Relaxed structures: TiSiC2

In strained TiSiC2, one C atom in 16 (next to 1 Si and 3 Ti) was replaced by N, P or As. All runs used one cell of 32 atoms, in which the atoms and the lattice normal to the strained plane relaxed.

TiSiC2 (P3m1), under -1.5% of biaxial strain in the (0001) plane (on the ordered crystal's own axes), relaxed in PBEsol (VASP):
{"group": "P3m1", "cell": {"a": 3.131, "c": 10.669}, "sites": [["C", "1a", 0, 0, 0.2489], ["C", "1b", "1/3", "2/3", 0.0146], ["C", "1b", "1/3", "2/3", 0.4825], ["C", "1c", "2/3", "1/3", 0.7489], ["Si", "1a", 0, 0, 0.069], ["Si", "1b", "1/3", "2/3", 0.3056], ["Ti", "1b", "1/3", "2/3", 0.8201], ["Ti", "1c", "2/3", "1/3", 0.5585]]}

N substituting for C (next to 1 Si and 3 Ti) in TiSiC2 (P3m1), under -1.5% of biaxial strain in the (0001) plane (on the ordered crystal's own axes), 1 in 16, spin-polarized, relaxed in PBEsol (VASP):
{"group": "P3m1", "cell": {"a": 6.262, "c": 10.621}, "sites": [["C", "1a", 0, 0, 0.9843], ["C", "1b", "1/3", "2/3", 0.7497], ["C", "1c", "2/3", "1/3", 0.2476], ["C", "3d", 0.0001, 0.5, 0.5146], ["C", "3d", 0.0003, 0.5002, 0.9842], ["C", "3d", 0.1659, 0.3318, 0.2552], ["C", "3d", 0.3333, 0.1667, 0.7491], ["N", "1a", 0, 0, 0.5254], ["Si", "1a", 0, 0, 0.6966], ["Si", "1b", "1/3", "2/3", 0.9313], ["Si", "3d", 0.001, 0.5005, 0.6934], ["Si", "3d", 0.3339, 0.167, 0.9314], ["Ti", "1a", 0, 0, 0.1813], ["Ti", "1c", "2/3", "1/3", 0.4365], ["Ti", "3d", 0.003, 0.5015, 0.1811], ["Ti", "3d", 0.1636, 0.3272, 0.4428]]}

P substituting for C (next to 1 Si and 3 Ti) in TiSiC2 (P3m1), under -1.5% of biaxial strain in the (0001) plane (on the ordered crystal's own axes), 1 in 16, spin-polarized, relaxed in PBEsol (VASP):
{"group": "P3m1", "cell": {"a": 6.262, "c": 10.893}, "sites": [["C", "1a", 0, 0, 0.9783], ["C", "1b", "1/3", "2/3", 0.7518], ["C", "1c", "2/3", "1/3", 0.2542], ["C", "3d", 0.0008, 0.5004, 0.519], ["C", "3d", 0.0012, 0.5006, 0.9855], ["C", "3d", 0.1667, 0.3334, 0.2437], ["C", "3d", 0.3414, 0.1707, 0.7562], ["P", "1a", 0, 0, 0.5301], ["Si", "1a", 0, 0, 0.7328], ["Si", "1b", "1/3", "2/3", 0.9306], ["Si", "3d", 0.0014, 0.5007, 0.6941], ["Si", "3d", 0.3386, 0.1693, 0.9336], ["Ti", "1a", 0, 0, 0.1746], ["Ti", "1c", "2/3", "1/3", 0.4418], ["Ti", "3d", 0.1816, 0.3632, 0.4289], ["Ti", "3d", 0.5018, 0.0035, 0.1771]]}

As substituting for C (next to 1 Si and 3 Ti) in TiSiC2 (P3m1), under -1.5% of biaxial strain in the (0001) plane (on the ordered crystal's own axes), 1 in 16, spin-polarized, relaxed in PBEsol (VASP):
{"group": "P3m1", "cell": {"a": 6.262, "c": 10.929}, "sites": [["As", "1a", 0, 0, 0.5355], ["C", "1a", 0, 0, 0.9723], ["C", "1b", "1/3", "2/3", 0.7517], ["C", "1c", "2/3", "1/3", 0.2551], ["C", "3d", 0.0015, 0.5008, 0.5189], ["C", "3d", 0.0017, 0.5009, 0.9858], ["C", "3d", 0.166, 0.332, 0.2418], ["C", "3d", 0.3437, 0.1719, 0.757], ["Si", "1a", 0, 0, 0.7471], ["Si", "1b", "1/3", "2/3", 0.93], ["Si", "3d", 0.0014, 0.5007, 0.6934], ["Si", "3d", 0.3419, 0.171, 0.9336], ["Ti", "1a", 0, 0, 0.1713], ["Ti", "1c", "2/3", "1/3", 0.4422], ["Ti", "3d", 0.1832, 0.3665, 0.4267], ["Ti", "3d", 0.5021, 0.0042, 0.177]]}
